Relaxed structures: La2ScRh4P3

In La2ScRh4P3, one P atom in 12 (8-fold site) was replaced by As or Sb. All runs used one cell of 40 atoms, in which the atoms and the lattice relaxed.

La2ScRh4P3 (P-4m2), relaxed in r2SCAN+SOC:
{"group": "P-4m2", "cell": {"a": 4.037, "c": 10.849}, "sites": [["La", "2g", 0, 0.5, 0.7352], ["P", "1b", 0.5, 0.5, 0], ["P", "2g", 0, 0.5, 0.3734], ["Rh", "1c", 0.5, 0.5, 0.5], ["Rh", "1d", 0, 0, 0.5], ["Rh", "2g", 0, 0.5, 0.152], ["Sc", "1a", 0, 0, 0]]}

As substituting for P (8-fold site) in La2ScRh4P3 (P-4m2), 1 in 12, relaxed in r2SCAN:
{"group": "I-4m2", "cell": {"a": 8.077, "c": 21.802}, "sites": [["As", "2a", 0, 0, 0], ["La", "8i", 0, 0.2496, 0.633], ["La", "8i", 0, 0.2504, 0.1327], ["P", "2b", 0, 0, 0.5], ["P", "4f", 0, 0.5, 0.0002], ["P", "8i", 0, 0.2495, 0.8128], ["P", "8i", 0, 0.2504, 0.313], ["Rh", "2c", 0, 0.5, 0.25], ["Rh", "2d", 0, 0.5, 0.75], ["Rh", "4e", 0, 0, 0.2497], ["Rh", "8h", 0.25, 0.25, 0.75], ["Rh", "8i", 0, 0.2497, 0.4236], ["Rh", "8i", 0, 0.257, 0.9222], ["Sc", "8g", 0.2479, 0.2479, 0.5]]}

As substituting for P (8-fold site) in La2ScRh4P3 (P-4m2), 1 in 12, relaxed in PBEsol:
{"group": "I-4m2", "cell": {"a": 8.011, "c": 21.558}, "sites": [["As", "2a", 0, 0, 0], ["La", "8i", 0, 0.2494, 0.6327], ["La", "8i", 0, 0.2505, 0.1324], ["P", "2b", 0, 0, 0.5], ["P", "4f", 0, 0.5, 0.0004], ["P", "8i", 0, 0.2496, 0.8132], ["P", "8i", 0, 0.2504, 0.3134], ["Rh", "2c", 0, 0.5, 0.25], ["Rh", "2d", 0, 0.5, 0.75], ["Rh", "4e", 0, 0, 0.2498], ["Rh", "8h", 0.25, 0.25, 0.25], ["Rh", "8i", 0, 0.2496, 0.4242], ["Rh", "8i", 0, 0.2575, 0.923], ["Sc", "8g", 0.248, 0.248, 0.5]]}

As substituting for P (8-fold site) in La2ScRh4P3 (P-4m2), 1 in 12, relaxed in r2SCAN+SOC:
{"group": "I-4m2", "cell": {"a": 8.08, "c": 21.787}, "sites": [["As", "2a", 0, 0, 0], ["La", "8i", 0, 0.2495, 0.633], ["La", "8i", 0, 0.2504, 0.1327], ["P", "2b", 0, 0, 0.5], ["P", "4f", 0, 0.5, 0.0002], ["P", "8i", 0, 0.2495, 0.8129], ["P", "8i", 0, 0.2503, 0.313], ["Rh", "2c", 0, 0.5, 0.25], ["Rh", "2d", 0, 0.5, 0.75], ["Rh", "4e", 0, 0, 0.2497], ["Rh", "8h", 0.25, 0.25, 0.75], ["Rh", "8i", 0, 0.2497, 0.4236], ["Rh", "8i", 0, 0.257, 0.9223], ["Sc", "8g", 0.2479, 0.2479, 0.5]]}

Sb substituting for P (8-fold site) in La2ScRh4P3 (P-4m2), 1 in 12, relaxed in r2SCAN:
{"group": "I-4m2", "cell": {"a": 8.116, "c": 21.839}, "sites": [["La", "8i", 0, 0.2486, 0.6346], ["La", "8i", 0, 0.2528, 0.1331], ["P", "2b", 0, 0, 0.5], ["P", "4f", 0, 0.5, 0.5002], ["P", "8i", 0, 0.249, 0.8131], ["P", "8i", 0, 0.2498, 0.3122], ["Rh", "2c", 0, 0.5, 0.25], ["Rh", "2d", 0, 0.5, 0.75], ["Rh", "4e", 0, 0, 0.2489], ["Rh", "8h", 0.2499, 0.2501, 0.75], ["Rh", "8i", 0, 0.2491, 0.4225], ["Rh", "8i", 0, 0.2637, 0.9219], ["Sb", "2a", 0, 0, 0], ["Sc", "8g", 0.2418, 0.2418, 0.5]]}

Sb substituting for P (8-fold site) in La2ScRh4P3 (P-4m2), 1 in 12, relaxed in PBEsol:
{"group": "I-4m2", "cell": {"a": 8.042, "c": 21.623}, "sites": [["La", "8i", 0, 0.2481, 0.6343], ["La", "8i", 0, 0.2526, 0.1329], ["P", "2b", 0, 0, 0.5], ["P", "4f", 0, 0.5, 0.0008], ["P", "8i", 0, 0.2492, 0.8133], ["P", "8i", 0, 0.25, 0.3125], ["Rh", "2c", 0, 0.5, 0.25], ["Rh", "2d", 0, 0.5, 0.75], ["Rh", "4e", 0, 0, 0.2489], ["Rh", "8h", 0.2499, 0.2501, 0.75], ["Rh", "8i", 0, 0.2488, 0.423], ["Rh", "8i", 0, 0.2654, 0.9224], ["Sb", "2a", 0, 0, 0], ["Sc", "8g", 0.2422, 0.2422, 0.5]]}

Sb substituting for P (8-fold site) in La2ScRh4P3 (P-4m2), 1 in 12, relaxed in r2SCAN+SOC:
{"group": "I-4m2", "cell": {"a": 8.118, "c": 21.826}, "sites": [["La", "8i", 0, 0.2485, 0.6347], ["La", "8i", 0, 0.2528, 0.1331], ["P", "2b", 0, 0, 0.5], ["P", "4f", 0, 0.5, 0.5001], ["P", "8i", 0, 0.249, 0.8132], ["P", "8i", 0, 0.2498, 0.3122], ["Rh", "2c", 0, 0.5, 0.25], ["Rh", "2d", 0, 0.5, 0.75], ["Rh", "4e", 0, 0, 0.2488], ["Rh", "8h", 0.2499, 0.2501, 0.75], ["Rh", "8i", 0, 0.249, 0.4225], ["Rh", "8i", 0, 0.2639, 0.922], ["Sb", "2a", 0, 0, 0], ["Sc", "8g", 0.2418, 0.2418, 0.5]]}
